Computed properties of LuOBiS2 (P4/nmm)

This crystal was derived from LaOBiS2 (P4/nmm) by replacing La by Lu.

Structure relaxed by PBE+D3(BJ) in the program VASP. Also run on that structure: the hybrid HSE06 (our DFT code). Relaxed separately: the machine-learned potential MACE-MPA-0+D3(BJ).

Computing times, on virtual CPUs of a shared Intel Xeon (Granite Rapids) server
Method | k-points | One run
PBE+D3(BJ) (VASP) | 7×7×2 | not given
r2SCAN+D3(BJ) (our DFT code) | 7×7×2 | 1.9 min on 2 CPUs
HSE06 (our DFT code) | 4×4×1 | 2 min on 2 CPUs
MACE-MPA-0+D3(BJ) | n/a | under 1 s on 1 CPU
One run is the wall time to compute the 10-atom cell from scratch, at fixed geometry with those k-points, plus any analysis of its bands, orbitals and charges, which differs between methods.

Spin-orbit coupling is left out of the properties listed below, though the crystal holds Bi. The formation energy's elemental references include the S8 molecule. A review of the runs doubts the band gap from PBE+D3(BJ) (VASP), r2SCAN+D3(BJ) (our DFT code) and HSE06 (our DFT code), as the k-points may have missed a band edge, or a crossing of bands.

The crystal is tetragonal (P4/nmm). Its primitive cell in extended XYZ format, in Å:
10
Lattice="3.8601 0 0 0 3.8601 0 0 0 13.8834" pbc="T T T"
O 0 0 6.942
O 1.93 1.93 6.942
S 1.93 0 12.466
S 0 1.93 1.418
S 0 1.93 9.463
S 1.93 0 4.42
Lu 1.93 0 8.038
Lu 0 1.93 5.846
Bi 0 1.93 11.987
Bi 1.93 0 1.897

Lu has 4 O at 2.22 Å; Bi has 5 S at 2.52 to 2.77 Å.

Property | Method and value
Band gap (eV) | PBE+D3(BJ) gives 0.84, HSE06 gives 1.21
Formation energy (eV/atom) | PBE+D3(BJ) gives −1.771, MACE-MPA-0+D3(BJ) gives −1.876
Volume per atom (Å³) | PBE+D3(BJ) gives 20.69, MACE-MPA-0+D3(BJ) gives 20.58
Bulk modulus (GPa) | PBE+D3(BJ) gives 73, MACE-MPA-0+D3(BJ) gives 66
Harmonic-mean hole mass (m_e) | PBE+D3(BJ) gives 0.20
Shear modulus (GPa) | PBE+D3(BJ) gives 30, MACE-MPA-0+D3(BJ) gives 23

In PBE+D3(BJ) the gap is nearly direct; the valence edge is mainly S p and Bi s.

At 0 K, PBE+D3(BJ) finds no imaginary vibration at the zone centre.